Crystal record: SrMgAl3Si (P3m1)

SrMgAl3Si was modelled from SrMgGa4 (P-6m2) by replacing Ga by Si, then replacing 75% of the Si by Al in an ordered pattern.

Method
We optimised the atoms and lattice with plane-wave r2SCAN in VASP, keeping the symmetry. We then ran the hybrid HSE06 (VASP) on the result. For comparison we relaxed it with PBEsol (VASP) and the machine-learned potential PET-MAD-S 1.6.

Computing times, on virtual CPUs of a shared Intel Xeon server
Method | k-points | One run
r2SCAN (VASP) | 9×9×6 | not given
r2SCAN (GPAW) | 9×9×6 | 1.7 min on 4 CPUs
PBEsol (VASP) | 9×9×6 | not given
HSE06 (VASP) | 8×8×6 | not given
PET-MAD-S 1.6 | n/a | under 1 s on 1 CPU
One run is the wall time to compute the 6-atom cell from scratch, at fixed geometry with those k-points, plus any analysis of its bands, orbitals and charges, which differs between methods. HSE06 (VASP) takes its exact exchange from every second k-point along each axis.

HSE06 tends to make a metal's bands too wide and its moments too large, so a GGA is often nearer to measurement. The density of states is a broadened average over interpolated bands, and can be 20% or more from the value at the Fermi level itself.

Structure
The crystal is trigonal (P3m1). Its primitive cell in fractional coordinates:
a, b, c = 4.567, 4.567, 7.145 Å; α, β, γ = 90°, 90°, 120°
Mg 0 0 0.4977
Al 0.3333 0.6667 0.2926
Al 0.3333 0.6667 0.6804
Al 0.6667 0.3333 0.3303
Si 0.6667 0.3333 0.7029
Sr 0 0 0.9962

Stability
At 0 K, PET-MAD-S 1.6 finds no imaginary vibration in a supercell of 48 atoms.

Properties
Property | r2SCAN | HSE06 | PBEsol | PET-MAD-S 1.6
Formation energy (eV/atom) | −0.180 | n/a | −0.183 | −0.164
Volume per atom (Å³) | 21.51 | n/a | 21.03 | 21.46
Bulk modulus (GPa) | n/a | n/a | n/a | 46
Density of states within 0.4 eV of E_F (states/eV per atom) | 0.33 | 0.29 | 0.36 | n/a

It has no band gap in r2SCAN. It has none in HSE06 either.